Relaxed structures: InGaPAs

Films of InGaPAs with (11-20) faces were cut to different thicknesses. Each has the bulk's composition, and bare surfaces. Indices refer to the conventional cell of the ordered crystal (P3m1). The in-plane lattice was held at the bulk's, and all atoms relaxed.

The (11-20) surface of InGaPAs (P3m1), 4.1 Å film, relaxed in PBEsol (VASP):
8
Lattice="7.025 0 0 0 6.743 0 0 0 15.0279" pbc="T T F"
As 1.065 1.077 6.081
P 5.95 4.25 6.512
Ga 0.902 3.234 7.154
In 6.133 6.623 7.283
In 2.621 6.623 7.745
Ga 4.414 3.234 7.874
P 2.438 4.25 8.516
As 4.577 1.077 8.947

The (11-20) surface of InGaPAs (P3m1), 6.1 Å film, relaxed in PBEsol (VASP):
12
Lattice="7.025 0 0 0 6.743 0 0 0 17.0559" pbc="T T F"
As 1.38 1.012 6.144
P 5.751 4.133 6.439
In 6.193 6.58 6.775
Ga 0.797 3.209 6.968
In 2.198 0.101 8.528
As 4.655 1.053 8.528
Ga 4.731 3.567 8.528
P 2.326 4.223 8.528
Ga 0.797 3.209 10.088
In 6.193 6.58 10.28
P 5.751 4.133 10.617
As 1.38 1.012 10.912

The (11-20) surface of InGaPAs (P3m1), 8.1 Å film, relaxed in PBEsol (VASP):
16
Lattice="7.025 0 0 0 6.743 0 0 0 19.0838" pbc="T T F"
As 1.311 1.014 6.038
P 5.799 4.13 6.556
In 6.227 6.568 6.924
Ga 0.816 3.143 7.071
In 2.266 0.031 8.298
Ga 4.684 3.516 8.541
P 2.34 4.2 8.531
As 4.657 1.025 8.595
As 1.145 1.025 10.489
Ga 1.172 3.516 10.543
P 5.853 4.2 10.553
In 5.778 0.031 10.785
Ga 4.328 3.143 12.012
In 2.715 6.568 12.16
P 2.286 4.13 12.528
As 4.824 1.014 13.046
